Computed properties of La3Te2O (I4/mmm)

This crystal was modelled from LaTe (Fm-3m) by replacing 33.3% of the Te by S in an ordered pattern, then replacing S by O.

Method
The geometry is from r2SCAN (500 eV cutoff) under symmetry constraints. Values from the machine-learned potential MACE-MPA-0 follow a separate relaxation.

Computing times, on virtual CPUs of a shared Intel Xeon (Granite Rapids) server
Method | k-points | One run
r2SCAN | 6×6×6 | 88 s on 1 CPU
r2SCAN+D4 | 6×6×6 | 37 s on 1 CPU
MACE-MPA-0 | n/a | under 1 s on 1 CPU
One run is the wall time to compute the 6-atom cell from scratch, at fixed geometry with those k-points, plus any analysis of its bands, orbitals and charges, which differs between methods.

A machine-learned potential finds that this structure, once disturbed, distorts and gains at least 87 meV per atom. The density of states is a broadened average over interpolated bands, and can be 20% or more from the value at the Fermi level itself. r2SCAN: This metal's phonons change too much with the k-mesh or smearing to give.

Structure
Tetragonal, I4/mmm (No. 139), with a = 4.341 Å, c = 18.479 Å
O 2b (0, 0, 1/2)
Te 4e (0, 0, 0.1753)
La 4e (0, 0, 0.3716), 2a (0, 0, 0)

Properties
Property | r2SCAN | MACE-MPA-0
Formation energy (eV/atom) | −2.010 | −1.884
Volume per atom (Å³) | 29.02 | 29.10
Bulk modulus (GPa) | 52 | 41
Density of states at E_F (states/eV per atom) | 0.54 | n/a
Shear modulus (GPa) | 30 | 28

It has no band gap in r2SCAN, and the states at the Fermi level are mainly La d. With 8×8×8 k-points in place of 6×6×6, r2SCAN gives a density of states at E_F of 0.49 states/eV per atom.

Stability
At 0 K, r2SCAN finds no imaginary vibration at the zone centre, though MACE-MPA-0 finds it unstable, with imaginary vibration at the zone centre (down to 112i cm⁻¹).